Computed properties of TaNbCN (R-3m)

The starting structure is that of NbN (Fm-3m), with 1/2 of the N replaced by C and 1/2 of the Nb replaced by Ta in one ordered arrangement.

We optimised the atoms and lattice with plane-wave PBEsol in VASP, keeping the symmetry. For comparison we relaxed it with the machine-learned potential PET-OMAD-S.

Computing times, on virtual CPUs of a shared server
Method | k-points | One run
PBEsol (VASP) | 13×13×13 | 3.2 min on 2 CPUs
r2SCAN (VASP) | 13×13×13 | 3.8 min on 6 CPUs
PET-OMAD-S | n/a | under 1 s on 1 CPU
One run is the wall time to compute the 8-atom cell from scratch, at fixed geometry with those k-points, plus any analysis of its bands, orbitals and charges, which differs between methods.

The density of states is a broadened average over interpolated bands, and can be 20% or more from the value at the Fermi level itself. The formation energy's elemental references include diamond-cubic C.

{"space_group": "R-3m (No. 166, hexagonal axes)", "abc_angstrom": [3.128, 3.128, 30.681], "angles": [90, 90, 120], "sites": [["C", "6c", 0, 0, 0.2495], ["N", "3a", 0, 0, 0], ["N", "3b", 0, 0, 0.5], ["Nb", "6c", 0, 0, 0.3778], ["Ta", "6c", 0, 0, 0.1217]]}

Formation energy (eV/atom): PBEsol gives −0.944, PET-OMAD-S gives −0.973
Volume per atom (Å³): PBEsol gives 10.83, PET-OMAD-S gives 10.80
Bulk modulus (GPa): PET-OMAD-S gives 293
Density of states at E_F (states/eV per atom): PBEsol gives 0.29

It has no band gap in PBEsol, and the states at the Fermi level are mainly Nb d and Ta d.

At 0 K, PET-OMAD-S finds no imaginary vibration in a supercell of 32 atoms.